Trigonal CaLa2Zr from first principles

The starting structure is that of LaY (P6_3/mmc), with Y replaced by equal parts of Ca and Zr in one ordered arrangement.

The geometry is from PBE (VASP, 450 eV cutoff) under symmetry constraints. Single-point runs followed with r2SCAN (GPAW). Values from the machine-learned potential PET-OMAD-S and PBEsol (GPAW) follow a separate relaxation.

Computing times, on virtual CPUs of a shared server
Method | k-points | One run
PBE (VASP) | 12×12×3 | not given
PBEsol (GPAW) | 12×12×3 | 20 min on 2 CPUs
r2SCAN (GPAW) | 12×12×3 | 29 min on 4 CPUs
PET-OMAD-S | n/a | under 1 s on 1 CPU
One run is the wall time to compute the 4-atom cell from scratch, at fixed geometry with those k-points, plus any analysis of its bands, orbitals and charges, which differs between methods.

A machine-learned potential finds that this structure, once disturbed, distorts and gains at least 8 meV per atom. The density of states is a broadened average over interpolated bands, and can be 20% or more from the value at the Fermi level itself. The Fermi velocity is from interpolated bands, which at times puts it 10 to 20% too low.

The crystal is trigonal (P-3m1). Its primitive cell in fractional coordinates:
a, b, c = 3.583, 3.583, 12.212 Å; α, β, γ = 90°, 90°, 120°
Ca 0 0 0.5
Zr 0 0 0
La 0.6667 0.3333 0.2202
La 0.3333 0.6667 0.7798

Formation energy (eV/atom): PBE gives 0.162, PET-OMAD-S gives 0.156, PBEsol gives 0.165
Volume per atom (Å³): PBE gives 33.94, PET-OMAD-S gives 32.09, PBEsol gives 32.00
Density of states at E_F (states/eV per atom): PBE gives 1.28, r2SCAN gives 1.17, PBEsol gives 1.20
Mean Fermi velocity (10⁵ m/s): PBE gives 2.6, r2SCAN gives 2.9, PBEsol gives 2.6

It has no band gap in PBE, and the states at the Fermi level are mainly La d and Zr d. PBE in the program GPAW has no result, as it didn't converge within the allowed steps.

At 0 K, PET-OMAD-S finds it unstable, with imaginary vibration at the zone centre (down to 53i cm⁻¹). In PBE it is unstable against its elements.